Relaxed structures: Ta2V3CN4

Biaxial strain was applied to Ta2V3CN4 in the (10-10) plane. Positive strain is tensile. The atoms and the rest of the lattice relaxed, so that the only stress is the imposed one.

Ta2V3CN4 (P3m1), relaxed in r2SCAN (VASP):
{"group": "P3m1", "cell": {"a": 2.854, "c": 13.689}, "sites": [["C", "1b", "1/3", "2/3", 0.9896], ["N", "1b", "1/3", "2/3", 0.2067], ["N", "1b", "1/3", "2/3", 0.3961], ["N", "1b", "1/3", "2/3", 0.6084], ["N", "1b", "1/3", "2/3", 0.7972], ["Ta", "1c", "2/3", "1/3", 0.0974], ["Ta", "1c", "2/3", "1/3", 0.5025], ["V", "1c", "2/3", "1/3", 0.3006], ["V", "1c", "2/3", "1/3", 0.705], ["V", "1c", "2/3", "1/3", 0.8966]]}

Ta2V3CN4 (P3m1), -2.4% biaxial strain in the (10-10) plane, relaxed in PBE (VASP):
{"group": "Cm", "cell": {"a": 5.032, "b": 2.796, "c": 13.408, "beta": 90.02}, "sites": [["C", "2a", 0.3364, 0, 0.0102], ["N", "2a", 0.3334, 0, 0.3914], ["N", "2a", 0.3337, 0, 0.604], ["N", "2a", 0.3337, 0, 0.2024], ["N", "2a", 0.3344, 0, 0.7933], ["Ta", "2a", 0.1642, 0.5, 0.4975], ["Ta", "2a", 0.1649, 0.5, 0.9027], ["V", "2a", 0.1659, 0.5, 0.2949], ["V", "2a", 0.1664, 0.5, 0.6995], ["V", "2a", 0.167, 0.5, 0.1041]]}

Ta2V3CN4 (P3m1), -1.2% biaxial strain in the (10-10) plane, relaxed in PBE (VASP):
{"group": "Cm", "cell": {"a": 4.995, "b": 2.831, "c": 13.573, "beta": 90.01}, "sites": [["C", "2a", 0.3347, 0, 0.0102], ["N", "2a", 0.3333, 0, 0.3915], ["N", "2a", 0.3334, 0, 0.604], ["N", "2a", 0.3335, 0, 0.2025], ["N", "2a", 0.3337, 0, 0.7933], ["Ta", "2a", 0.1655, 0.5, 0.4975], ["Ta", "2a", 0.1659, 0.5, 0.9026], ["V", "2a", 0.1664, 0.5, 0.295], ["V", "2a", 0.1665, 0.5, 0.6995], ["V", "2a", 0.167, 0.5, 0.1039]]}

Ta2V3CN4 (P3m1), +1.2% biaxial strain in the (10-10) plane, relaxed in PBE (VASP):
{"group": "Cm", "cell": {"a": 4.932, "b": 2.899, "c": 13.903, "beta": 90.01}, "sites": [["C", "2a", 0.168, 0.5, 0.0101], ["N", "2a", 0.1664, 0.5, 0.3919], ["N", "2a", 0.1665, 0.5, 0.6038], ["N", "2a", 0.1667, 0.5, 0.203], ["N", "2a", 0.1669, 0.5, 0.7933], ["Ta", "2a", 0.3324, 0, 0.4975], ["Ta", "2a", 0.3328, 0, 0.9026], ["V", "2a", 0.3331, 0, 0.295], ["V", "2a", 0.3332, 0, 0.6994], ["V", "2a", 0.3339, 0, 0.1034]]}

Ta2V3CN4 (P3m1), +2.4% biaxial strain in the (10-10) plane, relaxed in PBE (VASP):
{"group": "Cm", "cell": {"a": 4.903, "b": 2.934, "c": 14.067, "beta": 90.04}, "sites": [["C", "2a", 0.3304, 0, 0.99], ["N", "2a", 0.3329, 0, 0.2068], ["N", "2a", 0.3336, 0, 0.7967], ["N", "2a", 0.3337, 0, 0.3964], ["N", "2a", 0.334, 0, 0.6078], ["Ta", "2a", 0.1675, 0.5, 0.0975], ["Ta", "2a", 0.1685, 0.5, 0.5025], ["V", "2a", 0.1655, 0.5, 0.8968], ["V", "2a", 0.1667, 0.5, 0.3006], ["V", "2a", 0.1672, 0.5, 0.7049]]}

Ta2V3CN4 (P3m1), +2.4% biaxial strain in the (10-10) plane, relaxed in r2SCAN (VASP):
{"group": "Cm", "cell": {"a": 4.885, "b": 2.922, "c": 14.018, "beta": 90.05}, "sites": [["C", "2a", 0.1693, 0.5, 0.0105], ["N", "2a", 0.1659, 0.5, 0.2035], ["N", "2a", 0.166, 0.5, 0.3921], ["N", "2a", 0.1665, 0.5, 0.6036], ["N", "2a", 0.1673, 0.5, 0.7931], ["Ta", "2a", 0.332, 0, 0.4975], ["Ta", "2a", 0.3328, 0, 0.9024], ["V", "2a", 0.3327, 0, 0.2951], ["V", "2a", 0.3335, 0, 0.6992], ["V", "2a", 0.3341, 0, 0.103]]}

Ta2V3CN4 (P3m1), +2.4% biaxial strain in the (10-10) plane, other dimensions held, relaxed in PBE (VASP):
{"group": "Cm", "cell": {"a": 4.962, "b": 2.934, "c": 14.067, "beta": 90.0}, "sites": [["C", "2a", 0.1686, 0.5, 0.9902], ["N", "2a", 0.1661, 0.5, 0.6075], ["N", "2a", 0.1662, 0.5, 0.3966], ["N", "2a", 0.1664, 0.5, 0.7966], ["N", "2a", 0.1668, 0.5, 0.2066], ["Ta", "2a", 0.3321, 0, 0.5024], ["Ta", "2a", 0.3329, 0, 0.0975], ["V", "2a", 0.3332, 0, 0.7049], ["V", "2a", 0.3334, 0, 0.3006], ["V", "2a", 0.3343, 0, 0.897]]}
